Relaxed structures: Ti4Pt4GeSi3

One point defect at a time was put into Ti4Pt4GeSi3: Ti vacancy (site 1 of 4); Pt-on-Ti antisite (site 1 of 4). The perfect cell has 36 atoms. Its lattice was held, and the atoms relaxed.

A neutral Ti vacancy (site 1 of 4) in Ti4Pt4GeSi3 (R3m), 36-atom cell, spin-polarized, relaxed in r2SCAN:
35
Lattice="0 -7.2086 0 6.2428 -3.6043 0 -2.081 1.2014 13.6033" pbc="T T T"
Ti 2.082 -8.409 1.643
Ti 0 -4.807 1.643
Pt 4.163 -7.164 2.467
Pt 2.124 -3.629 2.464
Pt -0.038 -0.023 2.467
Ge 4.162 -9.61 3.387
Ge 2.08 -6.008 3.387
Ge 0.001 -2.404 3.385
Ti 4.163 -7.193 5.097
Ti 2.097 -3.614 5.095
Ti -0.013 -0.009 5.097
Pt 4.164 -9.604 5.997
Pt 2.076 -6.013 5.997
Pt 0.006 -2.406 5.996
Si 0.004 -4.804 6.822
Si 4.159 -4.804 6.826
Si 2.082 -1.205 6.822
Ti 4.174 -9.603 8.53
Ti 2.08 -6.022 8.53
Ti -0.011 -2.397 8.53
Pt 0.017 -4.795 9.379
Pt 4.144 -4.795 9.377
Pt 2.081 -1.222 9.379
Si 4.161 -7.208 10.21
Si 2.08 -3.604 10.241
Si -0.001 0 10.21
Ti 2.08 -8.409 11.938
Ti -0.002 -4.805 11.938
Ti 4.16 -4.805 11.937
Pt 4.161 -7.208 12.73
Pt -0.001 0.001 12.73
Pt 2.079 -3.603 12.821
Si 2.081 -6.004 13.573
Si -0.001 -2.402 13.571
Si 4.159 -2.404 13.573

A neutral Ti vacancy (site 1 of 4) in Ti4Pt4GeSi3 (R3m), 36-atom cell, spin-polarized, relaxed in PBEsol (doubtful):
35
Lattice="0 -7.1759 0 6.2146 -3.588 0 -2.0715 1.196 13.5403" pbc="T T T"
Ti 0 -4.784 1.641
Ti 2.072 -1.196 1.641
Pt 4.143 -7.128 2.445
Pt 2.114 -3.612 2.445
Pt -0.041 -0.024 2.445
Ge 2.081 -5.975 3.367
Ge -0.009 -2.387 3.367
Ge 4.143 -2.403 3.367
Ti 4.143 -7.16 5.068
Ti 2.086 -3.596 5.068
Ti -0.014 -0.008 5.068
Pt 4.145 -9.561 5.969
Pt 2.066 -5.985 5.969
Pt 0.003 -2.394 5.968
Si 0.003 -4.782 6.791
Si 4.14 -4.782 6.795
Si 2.072 -1.2 6.791
Ti 4.156 -9.558 8.491
Ti 2.07 -5.996 8.491
Ti -0.011 -2.385 8.491
Pt 0.019 -4.773 9.34
Pt 4.124 -4.773 9.337
Pt 2.072 -1.218 9.34
Si 4.143 -7.175 10.162
Si 2.072 -3.588 10.2
Si -0.001 0 10.162
Ti 0.001 -4.783 11.887
Ti 4.141 -4.783 11.886
Ti 2.071 -1.198 11.887
Pt 4.143 -7.175 12.671
Pt -0.001 0 12.671
Pt 2.071 -3.588 12.784
Si 4.145 -9.566 13.506
Si 2.071 -5.982 13.506
Si -0.003 -2.39 13.506

A neutral Pt-on-Ti antisite (site 1 of 4) in Ti4Pt4GeSi3 (R3m), 36-atom cell, relaxed in r2SCAN:
36
Lattice="0 -7.2086 0 6.2428 -3.6043 0 -2.081 1.2014 13.6033" pbc="T T T"
Si 0.002 -7.208 0.025
Si 4.162 -7.211 0.025
Si 2.079 -3.603 0.025
Pt 4.162 -4.806 1.356
Ti 0 -4.806 1.683
Ti 2.081 -1.201 1.683
Pt 4.162 -7.152 2.569
Pt 2.13 -3.633 2.569
Pt -0.049 -0.028 2.569
Ge 4.162 -9.548 3.45
Ge 2.026 -6.039 3.45
Ge 0.055 -2.435 3.449
Ti 4.162 -7.181 5.162
Ti 2.105 -3.618 5.163
Ti -0.024 -0.014 5.162
Pt 4.161 -9.602 6.017
Pt 2.072 -6.012 6.017
Pt 0.01 -2.409 6.017
Si 2.081 -8.408 6.828
Si -0.002 -4.807 6.828
Si 4.164 -4.807 6.837
Ti 2.079 -6.001 8.531
Ti 0.008 -2.407 8.531
Ti 4.156 -2.404 8.531
Pt 2.081 -8.392 9.347
Pt -0.016 -4.815 9.347
Pt 4.178 -4.815 9.345
Si 2.081 -3.604 10.096
Si 4.162 -7.208 10.207
Si 0 0 10.207
Ti 2.081 -8.402 11.883
Ti -0.007 -4.81 11.883
Ti 4.169 -4.81 11.883
Pt 2.081 -3.604 12.46
Pt 4.162 -7.208 12.762
Pt 0 0 12.762

A neutral Pt-on-Ti antisite (site 1 of 4) in Ti4Pt4GeSi3 (R3m), 36-atom cell, relaxed in PBEsol:
36
Lattice="0 -7.1759 0 6.2146 -3.588 0 -2.0715 1.196 13.5403" pbc="T T T"
Si 4.143 -7.174 0.023
Si 2.073 -3.589 0.023
Si -0.002 -0.001 0.023
Pt 4.143 -4.784 1.353
Ti 0 -4.784 1.679
Ti 2.072 -1.196 1.679
Pt 4.143 -7.116 2.556
Pt 2.123 -3.618 2.555
Pt -0.052 -0.03 2.556
Ge 4.143 -9.504 3.434
Ge 2.016 -6.012 3.434
Ge 0.055 -2.424 3.434
Ti 4.143 -7.148 5.138
Ti 2.095 -3.602 5.138
Ti -0.024 -0.014 5.138
Pt 4.142 -9.558 5.989
Pt 2.062 -5.985 5.989
Pt 0.01 -2.398 5.989
Si 2.072 -8.37 6.796
Si -0.002 -4.785 6.796
Si 4.145 -4.785 6.805
Ti 2.07 -5.974 8.492
Ti 0.007 -2.396 8.492
Ti 4.137 -2.394 8.492
Pt 2.071 -8.353 9.304
Pt -0.016 -4.793 9.304
Pt 4.159 -4.793 9.302
Si 2.072 -3.588 10.041
Si 4.143 -7.176 10.16
Si 0 0 10.16
Ti 2.071 -8.361 11.829
Ti -0.01 -4.789 11.829
Ti 4.153 -4.789 11.829
Pt 2.071 -3.588 12.402
Pt 4.143 -7.176 12.704
Pt 0 0 12.704
